MnNbSb2 (P-3m1)

The starting structure is that of CrSb (P6_3/mmc), with Cr replaced by equal parts of Nb and Mn in one ordered arrangement.

We optimised the atoms and lattice with plane-wave PBE in VASP, keeping the symmetry. For comparison we relaxed it with the machine-learned potential PET-OMat-S.

Computing times, on virtual CPUs of a shared server
Method | k-points | One run
PBE (VASP) | 10×10×6 | 3 min on 1 CPU
PET-OMat-S | n/a | under 1 s on 1 CPU
One run is the wall time to compute the 4-atom cell from scratch, at fixed geometry with those k-points, plus any analysis of its bands, orbitals and charges, which differs between methods.

A machine-learned potential finds that this structure, once disturbed, distorts and gains at least 40 meV per atom. The density of states is a broadened average over interpolated bands, and can be 20% or more from the value at the Fermi level itself. The formation energy's elemental references include antiferromagnetic fcc Mn. The Fermi velocity is from interpolated bands, which at times puts it 10 to 20% too low. Bulk MnNbSb2 was computed with parallel spins. At its relaxed geometry under PBE, the lower of two antiparallel starts ends about 45 meV per magnetic atom higher, and no other order was tried.

The crystal is trigonal (P-3m1). Its primitive cell in extended XYZ format, in Å:
4
Lattice="3.9603 0 0 -1.9802 3.4297 0 0 0 6.2683" pbc="T T T"
Mn 0 0 0
Nb 0 0 3.134
Sb 1.98 1.143 1.447
Sb 0 2.286 4.821

Property | PBE | PET-OMat-S
Formation energy (eV/atom) | −0.057 | −0.039
Spin moment per atom (μB) | 0.89 | n/a
Volume per atom (Å³) | 21.29 | 20.96
Bulk modulus (GPa) | n/a | 87
Density of states at E_F (states/eV per atom) | 0.62 | n/a
Mean Fermi velocity (10⁵ m/s) | 2.9 | n/a

It has no band gap in PBE, and the states at the Fermi level are mainly Mn d and Nb d.

At 0 K, PET-OMat-S finds it unstable, with imaginary vibration in a supercell of 32 atoms (down to 30i cm⁻¹).